Relaxed structures: Fe3Co

In Fe3Co, every Fe atom was replaced by Al, Mn, Cu or Ru. Each began in the structure of Fe3Co, and the atoms and the lattice relaxed within its symmetry.

Al3Co (Immm), relaxed in PBEsol (VASP):
{"group": "Immm", "cell": {"a": 2.625, "b": 4.008, "c": 11.407}, "sites": [["Al", "2a", 0, 0, 0], ["Al", "4j", 0, 0.5, 0.1811], ["Co", "2c", 0, 0, 0.5]]}

Mn3Co (Immm), spin-polarized, relaxed in PBEsol (VASP):
{"group": "Immm", "cell": {"a": 2.728, "b": 3.94, "c": 7.905}, "sites": [["Co", "2c", 0, 0, 0.5], ["Mn", "2a", 0, 0, 0], ["Mn", "4j", 0, 0.5, 0.2529]]}

Cu3Co (Immm), spin-polarized, unstable to distortion according to a learned potential, relaxed in PBEsol (VASP):
{"group": "Immm", "cell": {"a": 2.55, "b": 4.193, "c": 8.372}, "sites": [["Co", "2c", 0, 0, 0.5], ["Cu", "2a", 0, 0, 0], ["Cu", "4j", 0, 0.5, 0.2502]]}

Ru3Co (Immm), spin-polarized, unstable to distortion according to a learned potential, relaxed in r2SCAN (VASP):
{"group": "Immm", "cell": {"a": 2.846, "b": 4.349, "c": 8.647}, "sites": [["Co", "2c", 0, 0, 0.5], ["Ru", "2a", 0, 0, 0], ["Ru", "4j", 0, 0.5, 0.2353]]}

Ru3Co (Immm), held on the lattice of Fe3Co, spin-polarized, relaxed in r2SCAN (VASP):
{"group": "Immm", "cell": {"a": 2.833, "b": 4.011, "c": 8.089}, "sites": [["Co", "2c", 0, 0, 0.5], ["Ru", "2a", 0, 0, 0], ["Ru", "4j", 0, 0.5, 0.2311]]}

Ru3Co (Immm), held on the lattice of Fe3Co, spin-polarized, relaxed in PBEsol (VASP):
{"group": "Immm", "cell": {"a": 2.795, "b": 3.963, "c": 7.954}, "sites": [["Co", "2c", 0, 0, 0.5], ["Ru", "2a", 0, 0, 0], ["Ru", "4j", 0, 0.5, 0.2273]]}
